Relaxed structures: TiNb2TaC4

Shear strain was applied to TiNb2TaC4 between [100] and [010]. The strain is the decrease of the right angle between them, in hundredths of a radian. Indices refer to the conventional cell of the ordered crystal (P2/m). On the hexagonal axes of the simpler crystal in which Ti and Ta aren't told apart, [010] is of the type <11-20> and [100] is of the type <10-10>. Only the atoms relaxed in the strained cells.

TiNb2TaC4 (P2/m), +1.2% shear strain between [100] and [010], relaxed in r2SCAN (VASP):
{"group": "P-1", "cell": {"a": 3.142, "b": 5.439, "c": 5.45, "alpha": 70.48, "beta": 89.77, "gamma": 89.31}, "sites": [["C", "2i", 0.0005, 0.7469, 0.7552], ["C", "2i", 0.4999, 0.2504, 0.7544], ["Nb", "1f", 0.5, 0, 0.5], ["Nb", "1g", 0, 0.5, 0.5], ["Ta", "1a", 0, 0, 0], ["Ti", "1e", 0.5, 0.5, 0]]}

TiNb2TaC4 (P2/m), +1.2% shear strain between [100] and [010], relaxed in PBEsol (VASP):
{"group": "P-1", "cell": {"a": 3.12, "b": 5.4, "c": 5.409, "alpha": 70.49, "beta": 89.77, "gamma": 89.31}, "sites": [["C", "2i", 0.0005, 0.7462, 0.7553], ["C", "2i", 0.4999, 0.2511, 0.754], ["Nb", "1f", 0.5, 0, 0.5], ["Nb", "1g", 0, 0.5, 0.5], ["Ta", "1a", 0, 0, 0], ["Ti", "1e", 0.5, 0.5, 0]]}

TiNb2TaC4 (P2/m), +2.4% shear strain between [100] and [010], relaxed in r2SCAN (VASP):
{"group": "P-1", "cell": {"a": 3.142, "b": 5.439, "c": 5.45, "alpha": 70.48, "beta": 89.54, "gamma": 88.62}, "sites": [["C", "2i", 0.001, 0.7469, 0.7552], ["C", "2i", 0.4998, 0.2504, 0.7544], ["Nb", "1f", 0.5, 0, 0.5], ["Nb", "1g", 0, 0.5, 0.5], ["Ta", "1a", 0, 0, 0], ["Ti", "1e", 0.5, 0.5, 0]]}

TiNb2TaC4 (P2/m), +2.4% shear strain between [100] and [010], relaxed in PBEsol (VASP):
{"group": "P-1", "cell": {"a": 3.12, "b": 5.4, "c": 5.409, "alpha": 70.49, "beta": 89.54, "gamma": 88.62}, "sites": [["C", "2i", 0.001, 0.7462, 0.7552], ["C", "2i", 0.4998, 0.2511, 0.754], ["Nb", "1f", 0.5, 0, 0.5], ["Nb", "1g", 0, 0.5, 0.5], ["Ta", "1a", 0, 0, 0], ["Ti", "1e", 0.5, 0.5, 0]]}

TiNb2TaC4 (P2/m), +3.6% shear strain between [100] and [010], relaxed in r2SCAN (VASP):
{"group": "P-1", "cell": {"a": 3.142, "b": 5.44, "c": 5.45, "alpha": 70.48, "beta": 89.31, "gamma": 87.94}, "sites": [["C", "2i", 0.0016, 0.7469, 0.7552], ["C", "2i", 0.4997, 0.2504, 0.7544], ["Nb", "1f", 0.5, 0, 0.5], ["Nb", "1g", 0, 0.5, 0.5], ["Ta", "1a", 0, 0, 0], ["Ti", "1e", 0.5, 0.5, 0]]}

TiNb2TaC4 (P2/m), +3.6% shear strain between [100] and [010], relaxed in PBEsol (VASP):
{"group": "P-1", "cell": {"a": 3.121, "b": 5.401, "c": 5.409, "alpha": 70.49, "beta": 89.31, "gamma": 87.94}, "sites": [["C", "2i", 0.0015, 0.7462, 0.7552], ["C", "2i", 0.4997, 0.2511, 0.754], ["Nb", "1f", 0.5, 0, 0.5], ["Nb", "1g", 0, 0.5, 0.5], ["Ta", "1a", 0, 0, 0], ["Ti", "1e", 0.5, 0.5, 0]]}
